Relaxed structures: NiAg

Films of NiAg with (110) faces were cut to different thicknesses. Each has the bulk's composition, and bare surfaces. The in-plane lattice was held at the bulk's, and all atoms relaxed.

The (110) surface of NiAg (Pm-3m), 4.2 Å film, spin-polarized, relaxed in PBEsol (VASP):
4
Lattice="2.9959 0 0 0 4.2369 0 0 0 15.1194" pbc="T T F"
Ag 1.498 0 6.136
Ni 0 2.118 6.899
Ni 0 0 8.22
Ag 1.498 2.118 8.983

The (110) surface of NiAg (Pm-3m), 8.5 Å film, spin-polarized, relaxed in PBEsol (VASP):
8
Lattice="2.9959 0 0 0 4.2369 0 0 0 19.3581" pbc="T T F"
Ag 1.498 0 6.19
Ni 0 2.118 6.759
Ni 0 0 8.28
Ag 1.498 2.118 8.83
Ag 1.498 0 10.528
Ni 0 2.118 11.078
Ni 0 0 12.599
Ag 1.498 2.118 13.168

The (110) surface of NiAg (Pm-3m), 12.7 Å film, spin-polarized, relaxed in PBEsol (VASP):
12
Lattice="2.9959 0 0 0 4.2369 0 0 0 23.5969" pbc="T T F"
Ag 1.498 0 6.171
Ni 0 2.118 6.715
Ni 0 0 8.268
Ag 1.498 2.118 8.779
Ag 1.498 0 10.525
Ni 0 2.118 10.979
Ni 0 0 12.618
Ag 1.498 2.118 13.072
Ag 1.498 0 14.818
Ni 0 2.118 15.329
Ni 0 0 16.882
Ag 1.498 2.118 17.426

The (110) surface of NiAg (Pm-3m), 17.0 Å film, spin-polarized, relaxed in PBEsol (VASP):
16
Lattice="2.9959 0 0 0 4.2369 0 0 0 27.8356" pbc="T T F"
Ag 1.498 0 6.175
Ni 0 2.118 6.691
Ni 0 0 8.273
Ag 1.498 2.118 8.752
Ag 1.498 0 10.525
Ni 0 2.118 10.93
Ni 0 0 12.627
Ag 1.498 2.118 13.011
Ag 1.498 0 14.824
Ni 0 2.118 15.208
Ni 0 0 16.906
Ag 1.498 2.118 17.311
Ag 1.498 0 19.084
Ni 0 2.118 19.563
Ni 0 0 21.144
Ag 1.498 2.118 21.661
